Relaxed structures from a DFT study of Ta on Dy's site in Dy2O3 (Ia-3)

They can include metastable forms and reference structures, such as a clean host or a free molecule. Learned potentials proposed many of the starting structures, and made any amorphous part.

A periodic cell (Dy31O48Ta, charge +2), relaxed in r2SCAN:
80
Lattice="0 0 -10.5989 0 10.5989 0 10.5989 0 0" pbc="T T T"
Dy 7.945 2.284 -10.584
Dy 2.662 2.998 -10.554
O 9.248 9.327 -9.772
O 3.831 1.38 -9.559
O 6.818 3.914 -9.566
O 1.49 6.723 -9.56
O 9.771 1.35 -9.329
O 1.269 9.771 -9.253
O 1.041 3.832 -9.221
O 6.349 6.809 -9.243
O 4.187 9.104 -9.237
O 6.722 1.041 -9.109
O 3.923 4.251 -9.102
O 9.233 6.411 -9.106
Dy 5.319 2.66 -8.287
Dy 0.016 7.947 -8.316
Dy 2.997 0.047 -7.939
Dy 2.314 5.32 -7.941
Dy 7.613 5.314 -7.949
Dy 8.312 10.581 -7.949
Dy 0.047 2.663 -7.601
Dy 5.283 7.946 -7.618
O 1.379 1.042 -6.769
O 9.24 4.249 -6.812
O 3.919 6.356 -6.788
O 6.684 9.562 -6.822
O 4.25 1.498 -6.677
O 6.355 3.813 -6.682
O 1.035 6.819 -6.687
O 9.556 9.107 -6.726
O 9.102 1.365 -6.414
O 6.784 6.679 -6.359
O 3.788 9.241 -6.353
O 1.498 3.925 -6.35
Dy 5.298 0 -5.302
Dy 10.598 -0.001 -5.302
Dy 2.659 2.314 -5.281
Dy 7.946 2.984 -5.317
Dy -0.001 5.299 -5.301
Dy 5.298 5.299 -5.302
Dy 2.65 7.614 -5.287
Dy 7.937 8.284 -5.322
O 6.809 1.357 -4.251
O 9.099 6.673 -4.254
O 3.812 3.919 -4.246
O 1.494 9.234 -4.19
O 1.04 1.491 -3.877
O 9.562 3.779 -3.917
O 4.241 6.785 -3.922
O 6.346 9.099 -3.928
O 3.914 1.036 -3.783
O 6.678 4.242 -3.817
O 1.356 6.351 -3.791
O 9.218 9.556 -3.835
Dy 5.313 2.652 -2.987
Dy 10.549 7.937 -3.001
Dy 2.284 0.018 -2.655
Dy 2.983 5.283 -2.655
Dy 8.283 5.279 -2.663
Dy 7.599 10.55 -2.665
Dy 10.581 2.652 -2.288
Dy 5.278 7.937 -2.317
O 1.363 4.187 -1.498
O 6.673 6.346 -1.501
O 3.874 9.557 -1.495
O 9.326 0.827 -1.353
O 6.41 1.495 -1.368
O 4.248 3.789 -1.36
O 9.555 6.766 -1.382
O 0.829 9.25 -1.273
O 9.105 3.875 -1.044
O 3.778 6.684 -1.039
O 6.765 9.218 -1.045
O 1.347 1.271 -0.828
Dy 7.935 7.6 -0.05
Dy 5.298 0 -0.003
Ta 10.594 0.001 -0.003
Dy 5.298 5.299 -0.002
Dy 10.597 5.299 -0.002
Dy 2.651 8.313 -0.02

A periodic cell (Dy31O48Ta), relaxed in r2SCAN:
80
Lattice="0 0 -10.5989 0 10.5989 0 10.5989 0 0" pbc="T T T"
Dy 2.556 2.914 -10.505
Ta 0.186 0.179 -10.422
O 3.909 1.379 -9.613
O 6.801 3.922 -9.566
O 1.494 6.693 -9.573
O 9.255 9.328 -9.633
O 9.572 1.389 -9.312
O 4.199 9.111 -9.25
O 0.997 3.9 -9.222
O 6.345 6.82 -9.247
O 1.296 9.563 -9.213
O 6.702 1.026 -9.116
O 3.901 4.229 -9.103
O 9.22 6.383 -9.119
Dy 5.318 2.645 -8.31
Dy 0 7.937 -8.32
Dy 2.924 0.095 -8.054
Dy 2.299 5.309 -7.954
Dy 7.615 5.302 -7.96
Dy 8.296 10.56 -7.964
Dy 0.105 2.545 -7.688
Dy 5.263 7.958 -7.624
O 9.243 4.244 -6.833
O 3.922 6.345 -6.796
O 6.668 9.54 -6.819
O 1.389 0.988 -6.701
O 4.239 1.497 -6.707
O 6.355 3.803 -6.687
O 1.044 6.794 -6.677
O 9.547 9.081 -6.686
O 9.121 1.351 -6.412
O 1.506 3.893 -6.372
O 6.786 6.671 -6.357
O 3.775 9.235 -6.359
Dy 2.655 2.291 -5.292
Dy 7.969 2.975 -5.346
Dy 0 5.277 -5.323
Dy 5.299 5.29 -5.311
Dy 2.649 7.607 -5.298
Dy 7.942 8.275 -5.306
Dy 5.287 10.59 -5.324
Dy 10.594 10.581 -5.295
O 6.827 1.353 -4.265
O 3.813 3.914 -4.255
O 9.117 6.673 -4.254
O 1.49 9.213 -4.218
O 1.038 1.486 -3.907
O 9.55 3.783 -3.941
O 4.254 6.777 -3.93
O 6.355 9.107 -3.928
O 3.932 1.035 -3.807
O 6.68 4.244 -3.824
O 1.362 6.337 -3.78
O 9.229 9.541 -3.805
Dy 5.312 2.641 -2.993
Dy 10.592 7.967 -2.955
Dy 8.284 5.295 -2.667
Dy 2.29 10.59 -2.663
Dy 2.984 5.255 -2.641
Dy 7.653 10.582 -2.636
Dy 10.568 2.635 -2.313
Dy 5.303 7.933 -2.326
O 1.359 4.189 -1.49
O 6.682 6.347 -1.492
O 3.923 9.538 -1.519
O 9.335 0.968 -1.357
O 6.391 1.481 -1.389
O 4.251 3.766 -1.365
O 9.548 6.796 -1.381
O 0.977 9.244 -1.273
O 9.09 3.915 -1.062
O 3.793 6.659 -1.059
O 6.802 9.22 -1.061
O 1.398 1.287 -1.036
Dy 7.947 2.28 -0.011
Dy 5.286 5.277 -0.009
Dy 10.589 5.305 -0.017
Dy 7.973 7.644 -0.02
Dy 2.645 8.286 -0.04
Dy 5.313 10.585 -0.02

A periodic cell (Dy31O48Ta, charge +1, atomic moments summing to 0.8 μB), relaxed in r2SCAN:
80
Lattice="0 0 -10.5989 0 10.5989 0 10.5989 0 0" pbc="T T T"
Ta 0.016 0.013 -10.591
Dy 7.95 2.286 -10.593
Dy 2.636 2.973 -10.572
O 9.226 9.312 -9.668
O 3.825 1.371 -9.573
O 6.807 3.921 -9.564
O 1.493 6.696 -9.566
O 9.662 1.369 -9.324
O 1.034 3.822 -9.234
O 6.351 6.814 -9.247
O 4.202 9.104 -9.241
O 1.284 9.659 -9.234
O 6.697 1.038 -9.112
O 3.916 4.242 -9.114
O 9.231 6.39 -9.113
Dy 5.311 2.652 -8.298
Dy 0.012 7.95 -8.318
Dy 2.975 0.034 -7.97
Dy 2.308 5.308 -7.952
Dy 7.611 5.311 -7.96
Dy 8.305 10.58 -7.961
Dy 0.034 2.636 -7.631
Dy 5.283 7.948 -7.621
O 1.372 1.032 -6.783
O 9.239 4.245 -6.823
O 3.921 6.347 -6.798
O 6.675 9.552 -6.82
O 4.246 1.49 -6.69
O 6.349 3.807 -6.687
O 1.044 6.807 -6.684
O 9.556 9.1 -6.705
O 9.105 1.366 -6.404
O 1.493 3.913 -6.362
O 6.788 6.675 -6.358
O 3.782 9.237 -6.361
Dy 2.655 2.305 -5.296
Dy 7.949 2.983 -5.325
Dy 5.299 5.296 -5.309
Dy 10.597 5.298 -5.309
Dy 2.648 7.61 -5.294
Dy 7.944 8.285 -5.317
Dy -0.001 10.596 -5.309
Dy 5.299 10.595 -5.308
O 6.815 1.357 -4.256
O 3.809 3.918 -4.258
O 9.105 6.677 -4.254
O 1.493 9.229 -4.215
O 1.04 1.493 -3.91
O 9.554 3.785 -3.932
O 4.249 6.785 -3.931
O 6.353 9.103 -3.927
O 3.923 1.04 -3.798
O 6.677 4.246 -3.817
O 1.359 6.349 -3.792
O 9.225 9.56 -3.83
Dy 5.313 2.645 -2.995
Dy 10.567 7.96 -2.981
Dy 2.289 0.011 -2.657
Dy 2.985 5.28 -2.657
Dy 8.287 5.287 -2.662
Dy 7.625 10.566 -2.645
Dy 10.582 2.644 -2.301
Dy 5.288 7.942 -2.32
O 1.367 4.201 -1.501
O 6.679 6.351 -1.501
O 3.901 9.554 -1.504
O 9.314 0.935 -1.38
O 6.393 1.492 -1.376
O 4.247 3.781 -1.368
O 9.56 6.775 -1.379
O 0.933 9.226 -1.291
O 9.101 3.899 -1.051
O 3.787 6.673 -1.054
O 6.778 9.223 -1.046
O 1.373 1.282 -0.947
Dy 5.298 5.298 -0.007
Dy 10.596 5.295 -0.008
Dy 7.961 7.623 -0.038
Dy 2.646 8.304 -0.024
Dy 5.299 10.595 -0.01

A periodic cell (Dy31O48Ta, charge +2), relaxed in r2SCAN:
80
Lattice="0 0 -10.5989 0 10.5989 0 10.5989 0 0" pbc="T T T"
Dy 7.959 7.623 -10.596
Dy 2.667 8.308 -10.593
O 9.167 9.241 -9.55
O 6.782 3.933 -9.546
O 1.496 6.722 -9.537
O 3.627 1.254 -9.375
O 9.545 1.504 -9.229
O 1.032 3.829 -9.235
O 6.311 6.831 -9.232
O 6.649 1.056 -9.106
O 3.92 4.215 -9.105
O 9.222 6.369 -9.084
O 4.181 9.259 -9.117
O 1.534 9.703 -8.953
Dy 5.311 2.666 -8.281
Dy 0.002 7.944 -8.271
Ta 3.022 0.002 -7.952
Dy 8.294 0 -7.951
Dy 2.307 5.299 -7.952
Dy 7.611 5.299 -7.951
Dy 0.003 2.655 -7.632
Dy 5.31 7.933 -7.622
O 1.535 0.899 -6.952
O 4.182 1.339 -6.787
O 9.222 4.23 -6.818
O 3.92 6.383 -6.797
O 6.648 9.543 -6.797
O 6.312 3.768 -6.671
O 1.032 6.77 -6.668
O 9.545 9.095 -6.674
O 3.624 9.344 -6.53
O 9.167 1.358 -6.352
O 1.496 3.877 -6.366
O 6.782 6.666 -6.356
Dy 2.667 2.29 -5.31
Dy 7.96 2.976 -5.307
Dy 5.294 5.302 -5.295
Dy 10.591 5.279 -5.299
Dy 2.607 7.592 -5.298
Dy 7.954 8.271 -5.301
Dy 0.006 10.551 -5.298
Dy 5.332 10.592 -5.284
O 6.785 1.35 -4.284
O 3.793 3.908 -4.272
O 9.113 6.668 -4.253
O 1.514 9.219 -4.237
O 1.062 1.496 -3.985
O 9.544 3.793 -3.935
O 4.242 6.807 -3.936
O 6.337 9.103 -3.932
O 3.937 1.033 -3.838
O 6.668 4.245 -3.815
O 1.376 6.341 -3.819
O 9.244 9.559 -3.814
Dy 5.297 2.656 -2.998
Dy 0.003 7.939 -2.975
Dy 2.323 0 -2.652
Dy 7.619 0 -2.652
Dy 2.991 5.299 -2.652
Dy 8.281 5.3 -2.652
Dy 0.002 2.66 -2.33
Dy 5.296 7.943 -2.307
O 9.243 1.041 -1.489
O 1.376 4.258 -1.485
O 6.668 6.354 -1.489
O 3.937 9.566 -1.466
O 6.337 1.496 -1.372
O 4.243 3.792 -1.369
O 9.544 6.806 -1.369
O 1.062 9.103 -1.319
O 1.514 1.381 -1.067
O 9.113 3.931 -1.051
O 3.793 6.691 -1.032
O 6.785 9.249 -1.02
Dy 0.007 0.047 -0.005
Dy 5.331 0.008 -0.02
Dy 7.954 2.328 -0.003
Dy 2.607 3.008 -0.007
Dy 5.294 5.297 -0.009
Dy 10.591 5.32 -0.006

A periodic cell (Dy31O48Ta), relaxed in r2SCAN:
80
Lattice="0 0 -10.5989 0 10.5989 0 10.5989 0 0" pbc="T T T"
Dy 0.068 0.096 -10.573
Dy 7.951 7.62 -10.589
Dy 2.689 8.309 -10.593
Dy 2.553 2.938 -10.511
O 3.891 1.343 -9.616
O 6.788 3.937 -9.557
O 1.499 6.736 -9.551
O 9.175 9.244 -9.561
O 9.518 1.521 -9.245
O 0.97 3.923 -9.227
O 6.299 6.835 -9.239
O 6.702 1.047 -9.115
O 3.905 4.22 -9.097
O 9.215 6.374 -9.086
O 4.117 9.326 -9.119
O 1.474 9.651 -8.979
Dy 5.331 2.652 -8.329
Dy 0.009 7.945 -8.278
Ta 2.753 0.369 -8.25
Dy 8.317 10.597 -7.961
Dy 2.291 5.304 -7.949
Dy 7.602 5.314 -7.949
Dy 0.08 2.593 -7.68
Dy 5.229 8.003 -7.579
O 4.055 1.342 -6.918
O 1.457 0.866 -6.835
O 9.223 4.242 -6.828
O 3.914 6.307 -6.8
O 6.697 9.556 -6.827
O 6.318 3.745 -6.676
O 1.029 6.768 -6.669
O 9.558 9.083 -6.673
O 9.171 1.351 -6.359
O 1.5 3.87 -6.361
O 6.769 6.669 -6.351
O 3.961 9.054 -6.083
Dy 2.665 2.271 -5.317
Dy 7.979 2.966 -5.326
Dy 5.292 5.281 -5.306
Dy 10.592 5.27 -5.317
Dy 2.658 7.56 -5.267
Dy 7.948 8.271 -5.311
Dy 0.009 10.537 -5.287
Dy 5.299 10.549 -5.344
O 6.823 1.365 -4.264
O 3.798 3.881 -4.272
O 9.111 6.663 -4.263
O 1.49 9.188 -4.219
O 1.06 1.486 -3.989
O 3.948 1.04 -3.862
O 9.549 3.791 -3.944
O 4.263 6.719 -3.892
O 6.366 9.106 -3.937
O 6.675 4.238 -3.82
O 1.355 6.293 -3.765
O 9.243 9.537 -3.809
Dy 5.309 2.634 -2.992
Dy 0.011 7.932 -2.969
Dy 8.278 5.299 -2.664
Dy 2.347 10.577 -2.676
Dy 7.633 10.597 -2.669
Dy 2.997 5.252 -2.624
Dy 0.014 2.656 -2.342
Dy 5.314 7.927 -2.336
O 9.259 1.058 -1.497
O 1.365 4.239 -1.466
O 6.665 6.333 -1.492
O 3.966 9.543 -1.494
O 6.363 1.476 -1.378
O 4.254 3.773 -1.361
O 9.523 6.815 -1.377
O 1.08 9.105 -1.316
O 1.526 1.376 -1.152
O 9.11 3.942 -1.066
O 6.823 9.215 -1.058
O 3.799 6.682 -1.026
Dy 7.961 2.327 -0.023
Dy 5.276 5.288 -0.001
Dy 10.593 5.338 -0.022
Dy 5.371 10.568 -0.003

A periodic cell (Dy31O48Ta, charge -2), relaxed in r2SCAN:
80
Lattice="0 0 -10.5989 0 10.5989 0 10.5989 0 0" pbc="T T T"
Dy 7.948 7.649 -10.571
Dy 2.694 8.316 -10.58
Dy 5.35 10.543 -10.579
Dy 0.137 0.159 -10.498
Dy 2.493 2.942 -10.427
O 3.852 1.312 -9.682
O 6.76 3.93 -9.563
O 1.499 6.732 -9.55
O 9.159 9.273 -9.537
O 4.307 9.088 -9.264
O 9.454 1.548 -9.228
O 0.878 3.981 -9.216
O 3.902 4.337 -9.167
O 6.344 6.794 -9.235
O 6.652 1.063 -9.096
O 9.22 6.409 -9.077
O 1.493 9.623 -9.034
Dy 5.215 2.662 -8.312
Dy 0.039 7.997 -8.285
Ta 2.64 0.575 -8.24
Dy 8.291 0.025 -7.956
Dy 7.597 5.299 -7.968
Dy 2.274 5.264 -7.929
Dy 0.156 2.57 -7.707
Dy 5.23 7.981 -7.593
O 4.198 1.295 -6.828
O 9.19 4.267 -6.809
O 3.898 6.28 -6.788
O 6.697 9.537 -6.829
O 1.411 0.804 -6.742
O 6.29 3.756 -6.685
O 1.021 6.79 -6.67
O 9.552 9.101 -6.66
O 9.154 1.364 -6.349
O 1.42 3.929 -6.255
O 6.785 6.651 -6.343
O 3.97 9.023 -6.088
Dy 2.671 2.292 -5.395
Dy 5.279 10.555 -5.361
Dy 7.966 2.978 -5.34
Dy 5.288 5.286 -5.304
Dy 10.549 5.298 -5.322
Dy 2.643 7.565 -5.27
Dy 7.937 8.279 -5.31
Dy 10.573 10.57 -5.253
O 6.821 1.367 -4.267
O 3.796 3.888 -4.292
O 9.083 6.69 -4.234
O 1.479 9.201 -4.221
O 1.05 1.518 -3.99
O 3.934 1.046 -3.869
O 9.518 3.812 -3.939
O 4.251 6.723 -3.895
O 6.374 9.094 -3.927
O 6.663 4.244 -3.812
O 1.337 6.315 -3.754
O 9.227 9.539 -3.786
Dy 5.287 2.627 -2.998
Dy 0.008 7.963 -2.947
Dy 2.33 0.013 -2.679
Dy 7.627 0.016 -2.651
Dy 8.263 5.315 -2.656
Dy 2.981 5.242 -2.624
Dy 0.002 2.674 -2.341
Dy 5.3 7.943 -2.338
O 9.244 1.1 -1.504
O 1.341 4.269 -1.452
O 6.665 6.366 -1.505
O 3.957 9.561 -1.529
O 6.352 1.481 -1.387
O 4.255 3.782 -1.389
O 9.506 6.846 -1.369
O 1.077 9.141 -1.331
O 1.514 1.42 -1.187
O 9.083 3.971 -1.054
O 3.785 6.678 -1.061
O 6.825 9.224 -1.066
Dy 7.929 2.333 -0.013
Dy 5.274 5.292 -0.024
Dy 10.581 5.378 -0.02

A periodic cell (Dy31O48Ta, charge -2, atomic moments summing to 1.4 μB), relaxed in r2SCAN:
80
Lattice="0 0 -10.5989 0 10.5989 0 10.5989 0 0" pbc="T T T"
Dy 5.281 5.319 -10.595
Dy 10.587 5.336 -10.589
Dy 7.978 7.625 -10.565
Dy 5.286 0.016 -10.543
Dy 2.673 8.35 -10.537
O 3.967 1.547 -9.835
O 6.766 3.928 -9.564
O 1.491 6.712 -9.567
O 9.157 9.246 -9.553
O 9.532 1.528 -9.253
O 1.024 3.833 -9.251
O 6.327 6.822 -9.23
O 6.693 1.046 -9.086
O 3.902 4.289 -9.109
O 9.212 6.329 -9.092
O 4.187 9.213 -9.077
O 1.431 9.744 -9.125
Dy 5.223 2.584 -8.328
Dy 0.143 8.061 -8.199
Dy 2.274 5.301 -7.951
Dy 7.59 5.296 -7.951
Dy 8.309 0.002 -7.944
Dy 10.583 2.666 -7.641
Dy 5.291 7.964 -7.581
Ta 2.703 10.207 -7.558
O 1.385 1.113 -7.005
O 4.173 1.331 -6.759
O 9.186 4.248 -6.789
O 3.901 6.322 -6.804
O 6.701 9.555 -6.804
O 6.301 3.761 -6.672
O 0.926 6.647 -6.685
O 9.486 9.076 -6.677
O 9.137 1.359 -6.365
O 1.486 3.895 -6.347
O 6.784 6.658 -6.339
O 3.988 9.147 -6.183
Dy 2.659 2.249 -5.363
Dy 2.528 7.681 -5.434
Dy 0.183 10.468 -5.431
Dy 5.341 0.02 -5.322
Dy 7.945 2.965 -5.321
Dy 5.261 5.305 -5.307
Dy 10.588 5.256 -5.28
Dy 7.959 8.283 -5.289
O 3.784 3.905 -4.284
O 6.819 1.38 -4.242
O 9.091 6.649 -4.234
O 1.514 9.177 -4.096
O 1.073 1.473 -3.986
O 9.512 3.77 -3.924
O 4.274 6.793 -3.922
O 6.371 9.116 -3.919
O 3.961 1.046 -3.798
O 6.659 4.256 -3.808
O 1.345 6.339 -3.828
O 9.26 9.525 -3.817
Dy 5.298 2.654 -2.985
Dy 0.005 7.949 -2.961
Dy 2.99 5.344 -2.694
Dy 7.639 10.591 -2.656
Dy 2.334 0.004 -2.64
Dy 8.272 5.293 -2.645
Dy 0.008 2.644 -2.348
Dy 5.3 7.961 -2.315
O 9.239 1.062 -1.509
O 1.348 4.29 -1.546
O 6.669 6.35 -1.488
O 3.943 9.555 -1.459
O 6.366 1.492 -1.386
O 4.257 3.871 -1.416
O 9.531 6.799 -1.36
O 1.048 9.105 -1.311
O 1.49 1.408 -1.09
O 9.103 3.93 -1.049
O 3.796 6.71 -1.028
O 6.828 9.225 -1.046
Dy 0.019 0.046 -0.002
Dy 7.934 2.319 -0.01
Dy 2.651 3.033 -0.038

A periodic cell (Dy31O48Ta, charge -1, atomic moments summing to 0.7 μB), relaxed in r2SCAN:
80
Lattice="0 0 -10.5989 0 10.5989 0 10.5989 0 0" pbc="T T T"
Dy 7.952 7.624 -10.585
Dy 2.683 8.316 -10.575
Dy 5.367 10.559 -10.592
Dy 0.131 0.121 -10.516
Dy 2.53 2.913 -10.466
O 3.92 1.352 -9.681
O 6.785 3.936 -9.562
O 1.498 6.718 -9.56
O 9.154 9.249 -9.552
O 9.498 1.528 -9.234
O 0.934 3.945 -9.221
O 6.301 6.834 -9.238
O 6.698 1.047 -9.107
O 3.902 4.248 -9.107
O 9.211 6.374 -9.095
O 4.144 9.309 -9.128
O 1.445 9.579 -9.003
Ta 2.704 0.44 -8.276
Dy 5.297 2.643 -8.326
Dy 0.014 7.959 -8.284
Dy 8.316 0.002 -7.958
Dy 2.282 5.299 -7.95
Dy 7.601 5.309 -7.957
Dy 0.123 2.567 -7.693
Dy 5.222 8.009 -7.582
O 4.141 1.356 -6.859
O 1.446 0.823 -6.801
O 9.222 4.249 -6.827
O 3.909 6.303 -6.801
O 6.698 9.549 -6.829
O 6.322 3.755 -6.683
O 1.028 6.77 -6.669
O 9.555 9.081 -6.667
O 9.173 1.353 -6.353
O 1.495 3.879 -6.341
O 6.77 6.665 -6.35
O 3.966 9.048 -6.075
Dy 5.296 10.563 -5.356
Dy 2.679 2.261 -5.344
Dy 7.98 2.969 -5.335
Dy 5.29 5.277 -5.311
Dy 10.588 5.269 -5.321
Dy 2.657 7.559 -5.268
Dy 7.944 8.271 -5.312
Dy 0.002 10.54 -5.279
O 6.831 1.365 -4.264
O 3.799 3.879 -4.277
O 9.107 6.664 -4.26
O 1.49 9.185 -4.22
O 1.062 1.487 -3.994
O 3.952 1.039 -3.855
O 9.545 3.792 -3.948
O 4.262 6.715 -3.894
O 6.374 9.099 -3.932
O 6.674 4.24 -3.822
O 1.354 6.293 -3.763
O 9.242 9.529 -3.799
Dy 5.309 2.632 -2.99
Dy 0.016 7.938 -2.963
Dy 7.639 0.003 -2.658
Dy 8.277 5.297 -2.665
Dy 2.347 10.581 -2.677
Dy 2.997 5.242 -2.617
Dy 0.013 2.65 -2.345
Dy 5.309 7.93 -2.335
O 9.261 1.067 -1.494
O 1.359 4.241 -1.463
O 6.666 6.335 -1.499
O 3.966 9.541 -1.497
O 6.368 1.475 -1.382
O 4.263 3.777 -1.369
O 9.518 6.823 -1.381
O 1.086 9.112 -1.323
O 1.527 1.387 -1.183
O 9.102 3.946 -1.069
O 6.829 9.208 -1.07
O 3.797 6.677 -1.03
Dy 7.958 2.322 -0.022
Dy 5.274 5.284 -0.006
Dy 10.589 5.344 -0.027

A periodic cell (Dy31O48Ta, charge +1, atomic moments summing to 0.8 μB), relaxed in r2SCAN:
80
Lattice="0 0 -10.5989 0 10.5989 0 10.5989 0 0" pbc="T T T"
Dy 0.028 0.035 -10.586
Dy 2.613 3.001 -10.596
Dy 7.96 7.618 -10.595
Dy 5.308 10.587 -10.589
O 1.499 6.694 -9.551
O 9.154 9.24 -9.555
O 6.787 3.926 -9.548
O 3.603 1.275 -9.401
O 9.549 1.503 -9.223
O 1.032 3.822 -9.231
O 6.324 6.818 -9.231
O 4.214 9.165 -9.189
O 6.653 1.05 -9.105
O 3.922 4.22 -9.102
O 9.226 6.368 -9.089
O 1.516 9.632 -9.007
Dy 5.295 2.643 -8.269
Dy 0.026 7.96 -8.286
Dy 8.297 -0.001 -7.951
Dy 2.309 5.3 -7.952
Dy 7.609 5.3 -7.952
Ta 3.042 10.598 -7.95
Dy 0.026 2.639 -7.617
Dy 5.295 7.955 -7.636
O 1.516 0.969 -6.895
O 9.226 4.232 -6.813
O 3.922 6.378 -6.801
O 6.652 9.547 -6.798
O 4.215 1.432 -6.714
O 6.325 3.78 -6.673
O 1.032 6.778 -6.672
O 9.551 9.097 -6.679
O 3.603 9.323 -6.502
O 1.499 3.907 -6.354
O 6.787 6.672 -6.356
O 9.153 1.36 -6.348
Dy 5.309 0.012 -5.312
Dy 2.661 2.302 -5.305
Dy 7.961 2.982 -5.307
Dy 5.299 5.308 -5.302
Dy 10.589 5.287 -5.303
Dy 2.613 7.597 -5.306
Dy 7.951 8.283 -5.304
Dy 0.027 10.565 -5.316
O 6.782 1.357 -4.284
O 3.804 3.924 -4.263
O 9.106 6.672 -4.253
O 1.51 9.217 -4.24
O 1.049 1.492 -3.964
O 9.548 3.797 -3.932
O 4.245 6.811 -3.939
O 6.336 9.107 -3.933
O 3.933 1.036 -3.822
O 6.671 4.249 -3.814
O 1.372 6.343 -3.816
O 9.24 9.565 -3.82
Dy 5.296 2.652 -2.996
Dy -0.001 7.95 -2.982
Dy 2.314 0 -2.653
Dy 7.609 0.001 -2.652
Dy 2.991 5.3 -2.651
Dy 8.285 5.299 -2.651
Dy 10.597 2.649 -2.322
Dy 5.295 7.947 -2.308
O 9.24 1.033 -1.482
O 1.372 4.255 -1.49
O 6.672 6.351 -1.491
O 3.933 9.564 -1.483
O 6.334 1.491 -1.37
O 4.244 3.789 -1.366
O 9.547 6.803 -1.372
O 1.048 9.108 -1.34
O 1.51 1.382 -1.066
O 9.106 3.927 -1.049
O 3.805 6.676 -1.04
O 6.781 9.242 -1.021
Dy 7.95 2.315 -0.001
Dy 5.298 5.29 -0.003
Dy 10.59 5.312 -0.002
Dy 2.661 8.299 -0.001

A periodic cell (Dy31O48Ta, charge -1, atomic moments summing to 0.7 μB), relaxed in r2SCAN:
80
Lattice="0 0 -10.5989 0 10.5989 0 10.5989 0 0" pbc="T T T"
Dy 7.943 7.636 -10.577
Dy 2.694 8.319 -10.583
Dy 5.35 10.545 -10.588
Dy 0.111 0.136 -10.526
Dy 2.517 2.945 -10.472
O 3.861 1.32 -9.651
O 6.771 3.934 -9.559
O 1.493 6.737 -9.558
O 9.161 9.264 -9.55
O 9.477 1.543 -9.234
O 0.923 3.963 -9.222
O 6.331 6.8 -9.228
O 4.265 9.14 -9.236
O 6.673 1.054 -9.106
O 3.893 4.254 -9.106
O 9.217 6.395 -9.081
O 1.476 9.623 -9.017
Dy 5.286 2.651 -8.323
Dy 0.02 7.98 -8.285
Ta 2.645 0.516 -8.246
Dy 8.301 0.014 -7.959
Dy 7.6 5.31 -7.957
Dy 2.273 5.313 -7.948
Dy 0.1 2.593 -7.694
Dy 5.228 8 -7.591
O 1.404 0.858 -6.768
O 4.105 1.388 -6.847
O 9.217 4.255 -6.818
O 3.903 6.301 -6.796
O 6.691 9.558 -6.826
O 6.309 3.756 -6.683
O 1.022 6.788 -6.668
O 9.549 9.098 -6.665
O 9.148 1.365 -6.352
O 1.48 3.904 -6.335
O 6.778 6.659 -6.341
O 3.956 9.055 -6.095
Dy 5.273 10.57 -5.364
Dy 2.654 2.289 -5.324
Dy 7.967 2.98 -5.329
Dy 5.283 5.287 -5.309
Dy 10.576 5.287 -5.317
Dy 2.651 7.575 -5.27
Dy 7.933 8.281 -5.312
Dy 10.574 10.559 -5.262
O 6.811 1.376 -4.267
O 3.79 3.894 -4.271
O 9.096 6.678 -4.253
O 1.475 9.2 -4.224
O 1.04 1.506 -3.978
O 3.935 1.052 -3.858
O 9.534 3.808 -3.941
O 4.255 6.729 -3.896
O 6.36 9.111 -3.935
O 6.663 4.249 -3.814
O 1.346 6.309 -3.761
O 9.223 9.538 -3.794
Dy 5.293 2.639 -2.988
Dy 0.006 7.953 -2.959
Dy 7.621 0.015 -2.659
Dy 8.267 5.311 -2.659
Dy 2.329 10.595 -2.675
Dy 2.986 5.256 -2.619
Dy -0.001 2.67 -2.333
Dy 5.301 7.941 -2.337
O 9.248 1.08 -1.497
O 1.348 4.26 -1.458
O 6.657 6.348 -1.494
O 3.955 9.557 -1.523
O 6.353 1.483 -1.385
O 4.246 3.781 -1.362
O 9.507 6.837 -1.376
O 1.068 9.135 -1.329
O 1.518 1.406 -1.17
O 9.088 3.96 -1.059
O 6.823 9.219 -1.068
O 3.79 6.679 -1.041
Dy 7.937 2.329 -0.021
Dy 5.268 5.293 -0.001
Dy 10.578 5.364 -0.022
